Relaxed structures: Rh4Pt3

In Rh4Pt3, every Rh atom was replaced by Ni, Ru or Ir. Each began in the structure of Rh4Pt3, and the atoms and the lattice relaxed within its symmetry.

Rh4Pt3 (Imm2), relaxed in PBEsol (VASP):
{"group": "Imm2", "cell": {"a": 2.714, "b": 3.831, "c": 19.044}, "sites": [["Pt", "2a", 0, 0, 0.1467], ["Pt", "2a", 0, 0, 0.2906], ["Pt", "2a", 0, 0, 0.572], ["Rh", "2a", 0, 0, 0.4313], ["Rh", "2a", 0, 0, 0.719], ["Rh", "2a", 0, 0, 0.8622], ["Rh", "2a", 0, 0, 0.9999]]}

Ni4Pt3 (Imm2), held on the lattice of Rh4Pt3, spin-polarized, relaxed in PBEsol (VASP):
{"group": "Imm2", "cell": {"a": 2.714, "b": 3.831, "c": 19.043}, "sites": [["Ni", "2a", 0, 0, 0.4301], ["Ni", "2a", 0, 0, 0.7213], ["Ni", "2a", 0, 0, 0.8639], ["Ni", "2a", 0, 0, 0.9975], ["Pt", "2a", 0, 0, 0.1483], ["Pt", "2a", 0, 0, 0.2949], ["Pt", "2a", 0, 0, 0.5657]]}
